Trigonal IrCu6 from first principles

This crystal was built from IrCo6 (R-3m; itself made from Co by substitution) by replacing Co by Cu.

r2SCAN: meta-GGA DFT (our DFT code), gave the structure
SevenNet-l3i5: machine-learned potential, relaxed for itself

Computing times, on virtual CPUs of a shared AMD EPYC server
Method | k-points | One run
r2SCAN (our DFT code) | 16×16×16 | 3.3 min on 2 CPUs
r2SCAN (VASP) | 16×16×16 | not given
r2SCAN (our DFT code, second run) | 16×16×16 | 2.3 min on 2 CPUs
SevenNet-l3i5 | n/a | under 1 s on 1 CPU
One run is the wall time to compute the 7-atom cell from scratch, at fixed geometry with those k-points, plus any analysis of its bands, orbitals and charges, which differs between methods.

The density of states is a broadened average over interpolated bands, and can be 20% or more from the value at the Fermi level itself.

The crystal is trigonal (R-3m). Its primitive cell in fractional coordinates:
a, b, c = 2.597, 2.597, 14.547 Å; α, β, γ = 90°, 95.12°, 120°
Cu 0.5662 0.2831 0.8493
Cu 0.14 0.57 0.71
Cu 0.7133 0.8566 0.5699
Cu 0.2867 0.1434 0.4301
Cu 0.86 0.43 0.29
Cu 0.4338 0.7169 0.1507
Ir 0 0 0

Property | r2SCAN | SevenNet-l3i5
Formation energy (eV/atom) | 0.042 | 0.053
Volume per atom (Å³) | 12.07 | 12.44
Bulk modulus (GPa) | n/a | 170
Density of states at E_F (states/eV per atom) | 0.45 | n/a

It has no band gap in r2SCAN, and the states at the Fermi level are mainly Ir d and Cu d.

At 0 K, SevenNet-l3i5 finds no imaginary vibration at the zone centre. In r2SCAN it is unstable against its elements.